Relaxed structures: CsNaCuP

In CsNaCuP, a fraction x of the Cs atoms was replaced by Rb. Every composition used one cell of 8 atoms with 2 of these sites, and the atoms and the lattice relaxed.

CsNaCuP (P21/m), relaxed in LDA (VASP):
{"group": "P2_1/m", "cell": {"a": 6.295, "b": 5.16, "c": 6.521, "beta": 99.81}, "sites": [["Cs", "2e", 0.2151, 0.75, 0.5495], ["Cu", "2a", 0, 0, 0], ["Na", "2e", 0.4231, 0.75, 0.0911], ["P", "2e", 0.2534, 0.25, 0.1718]]}

CsNaCuP (P21/m), relaxed in HSE06 (VASP):
{"group": "P2_1/m", "cell": {"a": 6.45, "b": 5.306, "c": 6.839, "beta": 98.25}, "sites": [["Cs", "2e", 0.226, 0.75, 0.5488], ["Cu", "2a", 0, 0, 0], ["Na", "2e", 0.4164, 0.75, 0.0801], ["P", "2e", 0.2478, 0.25, 0.1653]]}

CsNaCuP (P21/m), relaxed in WC (SIESTA):
{"group": "P2_1/m", "cell": {"a": 6.398, "b": 5.25, "c": 6.575, "beta": 100.01}, "sites": [["Cs", "2e", 0.2147, 0.75, 0.5495], ["Cu", "2a", 0, 0, 0], ["Na", "2e", 0.4263, 0.75, 0.0938], ["P", "2e", 0.254, 0.25, 0.1755]]}

CsRbNa2Cu2P2 (Pm), relaxed in LDA (VASP):
{"group": "Pm", "cell": {"a": 6.212, "b": 5.162, "c": 6.365, "beta": 100.94}, "sites": [["Cs", "1b", 0.2063, 0.5, 0.5483], ["Cu", "2c", 0.0006, 0.25, 0.999], ["Na", "1a", 0.5666, 0, 0.8974], ["Na", "1b", 0.4365, 0.5, 0.1045], ["P", "1a", 0.2572, 0, 0.1811], ["P", "1b", 0.7425, 0.5, 0.818], ["Rb", "1a", 0.7898, 0, 0.4527]]}

CsRbNa2Cu2P2 (Pm), relaxed in r2SCAN (GPAW):
{"group": "Pm", "cell": {"a": 6.375, "b": 5.278, "c": 6.626, "beta": 99.89}, "sites": [["Cs", "1b", 0.213, 0.5, 0.5484], ["Cu", "2c", 0.0003, 0.25, 0.9996], ["Na", "1a", 0.577, 0, 0.9079], ["Na", "1b", 0.426, 0.5, 0.0935], ["P", "1a", 0.2524, 0, 0.1713], ["P", "1b", 0.7478, 0.5, 0.8272], ["Rb", "1a", 0.7831, 0, 0.4525]]}

CsRbNa2Cu2P2 (Pm), relaxed in HSE06 (VASP):
{"group": "Pm", "cell": {"a": 6.328, "b": 5.303, "c": 6.739, "beta": 98.89}, "sites": [["Cs", "1b", 0.2197, 0.5, 0.547], ["Cu", "2c", 0.0005, 0.2503, 0.9999], ["Na", "1a", 0.5756, 0, 0.9121], ["Na", "1b", 0.4271, 0.5, 0.0886], ["P", "1a", 0.2497, 0, 0.175], ["P", "1b", 0.7506, 0.5, 0.824], ["Rb", "1a", 0.7762, 0, 0.4536]]}

CsRbNa2Cu2P2 (Pm), relaxed in WC (SIESTA):
{"group": "Pm", "cell": {"a": 6.288, "b": 5.259, "c": 6.464, "beta": 100.97}, "sites": [["Cs", "1b", 0.2071, 0.5, 0.5473], ["Cu", "2c", 0.001, 0.2502, 0.9991], ["Na", "1a", 0.563, 0, 0.8962], ["Na", "1b", 0.44, 0.5, 0.1054], ["P", "1a", 0.2572, 0, 0.1847], ["P", "1b", 0.7428, 0.5, 0.8145], ["Rb", "1a", 0.788, 0, 0.4537]]}

RbNaCuP (P21/m), relaxed in HSE06 (VASP):
{"group": "P2_1/m", "cell": {"a": 6.17, "b": 5.3, "c": 6.605, "beta": 99.38}, "sites": [["Cu", "2a", 0, 0, 0], ["Na", "2e", 0.4394, 0.75, 0.0994], ["P", "2e", 0.2508, 0.25, 0.1882], ["Rb", "2e", 0.2163, 0.75, 0.5444]]}
